Relaxed structures: InSbSeTe2

Biaxial strain was applied to InSbSeTe2 in the (0001) plane. Positive strain is tensile. The atoms and the rest of the lattice relaxed, so that the only stress is the imposed one.

InSbSeTe2 (R3m), -1.5% biaxial strain in the (0001) plane, relaxed in PBE+D3(BJ) (VASP):
{"group": "R3m", "cell": {"a": 4.124, "c": 29.241}, "sites": [["In", "3a", 0, 0, 0.8946], ["Sb", "3a", 0, 0, 0.1066], ["Se", "3a", 0, 0, 0.5031], ["Te", "3a", 0, 0, 0.2826], ["Te", "3a", 0, 0, 0.7131]]}

InSbSeTe2 (R3m), -3% biaxial strain in the (0001) plane, relaxed in PBE+D3(BJ) (VASP):
{"group": "R3m", "cell": {"a": 4.061, "c": 29.691}, "sites": [["In", "3a", 0, 0, 0.1056], ["Sb", "3a", 0, 0, 0.8934], ["Se", "3a", 0, 0, 0.4967], ["Te", "3a", 0, 0, 0.2871], ["Te", "3a", 0, 0, 0.7173]]}

InSbSeTe2 (R3m), -4.5% biaxial strain in the (0001) plane, relaxed in PBE+D3(BJ) (VASP):
{"group": "R3m", "cell": {"a": 3.998, "c": 30.104}, "sites": [["In", "3a", 0, 0, 0.1056], ["Sb", "3a", 0, 0, 0.8936], ["Se", "3a", 0, 0, 0.4965], ["Te", "3a", 0, 0, 0.2873], ["Te", "3a", 0, 0, 0.717]]}

InSbSeTe2 (R3m), -4.5% biaxial strain in the (0001) plane, other dimensions held, relaxed in PBE+D3(BJ) (VASP):
{"group": "R3m", "cell": {"a": 3.998, "c": 28.747}, "sites": [["In", "3a", 0, 0, 0.1049], ["Sb", "3a", 0, 0, 0.8947], ["Se", "3a", 0, 0, 0.4962], ["Te", "3a", 0, 0, 0.2905], ["Te", "3a", 0, 0, 0.7137]]}
